Computed properties of Ta6CoCu (P-6m2)

This crystal was modelled from V6CoCu (P-6m2; itself made from Mn3Pt by substitution) by replacing V by Ti, then replacing Ti by Ta.

Method
The geometry is from PBE (VASP, 500 eV cutoff) under symmetry constraints. Single-point runs followed with r2SCAN (VASP). Values from the machine-learned potential SevenNet-0 follow a separate relaxation.

Computing times, on virtual CPUs of a shared server
Method | k-points | One run
PBE (VASP) | 7×7×8 | 2.9 min on 4 CPUs
r2SCAN (VASP) | 7×7×8 | 7.6 min on 8 CPUs
SevenNet-0 | n/a | under 1 s on 1 CPU
One run is the wall time to compute the 8-atom cell from scratch, at fixed geometry with those k-points, plus any analysis of its bands, orbitals and charges, which differs between methods.

A machine-learned potential finds that this structure, once disturbed, distorts and gains at least 135 meV per atom. The density of states is a broadened average over interpolated bands, and can be 20% or more from the value at the Fermi level itself. The spins were started parallel, and another order may lie lower.

Properties
Property | Method and value
Formation energy (eV/atom) | PBE gives 0.203, SevenNet-0 gives 0.133
Spin moment per atom (μB) | PBE gives 0.14, r2SCAN gives 0.21
Volume per atom (Å³) | PBE gives 16.78, SevenNet-0 gives 16.67
Density of states at E_F (states/eV per atom) | PBE gives 1.00, r2SCAN gives 0.91

It has no band gap in PBE, and the states at the Fermi level are mainly Ta d. The force field EAM disagrees on the volume per atom, giving 15.33 Å³.

Stability
At 0 K, SevenNet-0 finds it unstable against strain. In PBE it is unstable against its elements.

Structure
The crystal is hexagonal (P-6m2). Its primitive cell in POSCAR format:
Ta6CoCu
1.0
5.6679 0 0
-2.8339 4.9085 0
0 0 4.8248
Ta Co Cu
6 1 1
Direct
0.8354 0.6708 0
0.3292 0.1646 0
0.8354 0.1646 0
0.4984 0.9967 0.5
0.0033 0.5016 0.5
0.4984 0.5016 0.5
0 0 0.5
0.3333 0.6667 0